Magnetic moments of Gd2Ru7Tl2In14 (Cmmm)

The starting structure is that of Dy2Pt7In16 (Cmmm), with Dy replaced by Gd, the In on one of its sites replaced by Tl, and Pt replaced by Ru.

VASP relaxed the atoms and the lattice in PBE+U, with PBE PAW potentials (Ru_pv, In_d, Gd, Tl_d), a 520 eV cutoff, Gaussian smearing of 0.1 eV, U = 6 eV on Gd f and 3×3×6 k-points along the computed cell's own vectors. The spins are collinear and spin–orbit coupling is left out, so no moment has an orbital part. An atom's moment is the part within a sphere round it, so the atoms' moments needn't add up to the cell's. In a test, a search of spin orders like the one below ended with antiparallel spins for three in four known antiferromagnets, and with parallel ones for seven in eight ferromagnets.

Computing times, on virtual CPUs of a shared Intel Xeon server
Method | k-points | Work | Runs | Total CPU time
PBE+U (VASP) | 3×3×6 | 1 cell of 25 atoms, relaxed | 3 | 10 h
A total includes any relaxation, mostly from another method's geometry, and further runs for band edges, spin states, other properties or references, whose cells and meshes can differ.

The PBE+U formation energy is against the pure elements, each relaxed by the same method, and has no fitted corrections. In a test on known compounds, such values lay typically 0.05 eV per atom from measured enthalpies, and over 0.18 in one case of ten. It doesn't show whether the crystal is stable against other compounds.

The crystal is orthorhombic, Cmmm (No. 65), with a = 12.410 Å, b = 20.071 Å, c = 4.448 Å. These and the sites are of the conventional cell, and the computed one has 25 atoms.

Element | Site | Position | Spin moment in PBE+U (μB)
Ru | 2c | 0, 1/2, 1/2 | −0.04
Ru | 4j | 0, 0.2766, 1/2 | −0.01
Ru | 8p | 0.2189, 0.1091, 0 | −0.04
In | 8q | 0.3701, 0.1139, 1/2 | 0.00
In | 8p | 0.1325, 0.2795, 0 | 0.00
In | 8q | 0.1285, 0.1673, 1/2 | 0.00
In | 4i | 0, 0.0772, 0 | 0.00
Gd | 4h | 0.1766, 0, 1/2 | 6.93
Tl | 4g | 0.3664, 0, 0 | 0.00

Net spin moment of the 25-atom cell: PBE+U gives 14.38 μB
Formation energy: PBE+U gives 0.017 eV/atom
Volume: PBE+U gives 22.16 Å³ per atom

In PBE+U the state given has parallel spins, and no gap or one of under 0.1 eV. Its spins started with sizes of 7 μB on Gd. The crystal was first relaxed from a start with parallel spins, and one other pattern of signs was then tried at that geometry. The first state is the one given. The other had antiparallel spins that cancel, and lay 2 meV per atom of Gd above it. So small a difference leaves the true order open. The relaxation kept the symmetry of the atoms and their starting spins. Any distortions of under 0.02 Å were then averaged out.